Relaxed structures: Sc2GeSe4

The Sc and Ge atoms of Sc2GeSe4 were arranged in different patterns on the sites that they share. All patterns used one cell of 14 atoms with 6 of these sites, and the atoms and the lattice relaxed.

Sc2GeSe4 (P1), P1 order with 61% unlike pairs, relaxed in PBEsol (GPAW):
14
Lattice="6.9939 1.9392 -0.1072 4.0544 -1.9355 5.9419 -0.0013 -7.7517 -0.002" pbc="T T T"
Ge 6.954 -1.976 -0.028
Se 5.067 -3.871 0.068
Se 5.093 0 0.056
Sc 2.918 -7.723 1.638
Sc 2.852 -3.901 1.626
Se 7.393 -5.745 2.532
Se 7.383 -1.983 2.621
Se 3.669 -5.793 3.237
Se 3.7 -1.957 3.22
Ge 8.13 0.007 4.068
Sc 8.198 -3.874 4.239
Se 5.96 -7.811 5.829
Sc 11.008 -7.733 5.79
Se 5.999 -3.811 5.824

Sc2GeSe4 (P1), P1 order with 61% unlike pairs, relaxed in r2SCAN (VASP):
14
Lattice="7.122 1.9647 -0.1037 4.1334 -1.9626 6.0309 -0.0052 -7.8388 0.0075" pbc="T T T"
Ge 7.037 -2.009 0.023
Se 5.173 -3.895 0.084
Se 5.209 -0.008 0.073
Sc 2.914 -3.948 1.649
Sc 2.989 -7.81 1.661
Se 7.555 -5.821 2.577
Se 7.549 -1.991 2.663
Se 3.692 -5.857 3.287
Se 3.725 -1.981 3.277
Ge 8.261 0.015 4.093
Sc 8.342 -3.912 4.306
Se 6.06 -7.917 5.941
Se 6.139 -3.852 5.922
Sc 4.108 -1.951 5.982

Sc2GeSe4 (P-1), relaxed in PBEsol (GPAW):
{"group": "P-1", "cell": {"a": 7.221, "b": 7.42, "c": 7.722, "alpha": 105.23, "beta": 104.31, "gamma": 116.13}, "sites": [["Ge", "2i", 0.2436, 0.697, 0.4815], ["Sc", "1a", 0, 0, 0], ["Sc", "1b", 0, 0, 0.5], ["Sc", "2i", 0.2535, 0.7245, 0.9935], ["Se", "2i", 0.1979, 0.4407, 0.1505], ["Se", "2i", 0.2067, 0.4448, 0.6699], ["Se", "2i", 0.2761, 0.0204, 0.3151], ["Se", "2i", 0.2865, 0.0232, 0.8291]]}

Sc2GeSe4 (P-1), relaxed in r2SCAN (VASP):
{"group": "P-1", "cell": {"a": 7.354, "b": 7.548, "c": 7.812, "alpha": 105.26, "beta": 104.18, "gamma": 116.47}, "sites": [["Ge", "2i", 0.2431, 0.6916, 0.4801], ["Sc", "1a", 0, 0, 0], ["Sc", "1b", 0, 0, 0.5], ["Sc", "2i", 0.2552, 0.7257, 0.9946], ["Se", "2i", 0.1933, 0.4412, 0.1505], ["Se", "2i", 0.2006, 0.4446, 0.6666], ["Se", "2i", 0.2713, 0.0208, 0.313], ["Se", "2i", 0.2865, 0.0244, 0.8315]]}

Sc2GeSe4 (P1), P1 order with 50% unlike pairs, relaxed in HSE06 (VASP):
14
Lattice="7.1462 1.9562 -0.0965 4.1587 -1.9706 6.044 0.0011 -7.8284 0.0167" pbc="T T T"
Sc 0.028 -3.92 0.041
Se 5.226 -3.798 0.132
Se 5.189 -0.139 0.092
Sc 2.922 -7.839 1.646
Sc 2.995 -3.943 1.704
Se 7.612 -5.853 2.644
Se 7.625 -2 2.624
Se 3.722 -1.935 3.241
Se 3.726 -5.913 3.361
Ge 8.345 0.013 4.086
Sc 8.349 -3.938 4.332
Ge 11.142 -7.746 5.915
Se 6.162 -3.998 5.949
Se 6.099 -7.806 5.991

Sc2GeSe4 (P1), P1 order with 50% unlike pairs, relaxed in PBEsol (GPAW):
14
Lattice="7.0181 1.9399 -0.1034 4.0744 -1.9441 5.957 -0.0063 -7.7362 0.0173" pbc="T T T"
Sc 0.019 -3.879 0.028
Se 5.105 -3.764 0.117
Se 5.096 -0.098 0.089
Sc 2.856 -7.736 1.629
Sc 2.922 -3.894 1.679
Se 7.422 -5.769 2.608
Se 7.432 -1.974 2.585
Se 3.701 -1.915 3.189
Se 3.689 -5.837 3.306
Ge 8.2 0.018 4.067
Sc 8.188 -3.877 4.263
Ge 10.971 -7.687 5.828
Se 6.007 -3.921 5.844
Se 5.991 -7.716 5.874

Sc2GeSe4 (P1), P1 order with 50% unlike pairs, relaxed in r2SCAN (VASP):
14
Lattice="7.1468 1.9592 -0.0979 4.158 -1.9743 6.043 0.0003 -7.8375 0.0191" pbc="T T T"
Sc 0.034 -3.922 0.033
Se 5.234 -3.806 0.144
Se 5.199 -0.132 0.105
Sc 2.925 -7.848 1.643
Sc 3.001 -3.95 1.702
Se 7.615 -2.005 2.628
Se 7.601 -5.858 2.651
Se 3.723 -1.941 3.245
Se 3.734 -5.92 3.357
Ge 8.327 0.009 4.075
Sc 8.348 -3.94 4.34
Ge 11.138 -7.752 5.915
Se 6.16 -4.002 5.942
Se 6.098 -7.821 5.98
